Relaxed structures: MnB4

In MnB4, every Mn atom was replaced by Ti or V. Each began in the structure of MnB4, and the atoms and the lattice relaxed within its symmetry.

TiB4 (Immm), relaxed in PBEsol (VASP):
{"group": "Immm", "cell": {"a": 2.981, "b": 5.01, "c": 5.645}, "sites": [["B", "8l", 0, 0.1897, 0.3397], ["Ti", "2a", 0, 0, 0]]}

VB4 (Immm), held on the lattice of MnB4, relaxed in PBEsol (VASP):
{"group": "Immm", "cell": {"a": 2.933, "b": 4.588, "c": 5.347}, "sites": [["B", "8l", 0, 0.2004, 0.3397], ["V", "2a", 0, 0, 0]]}
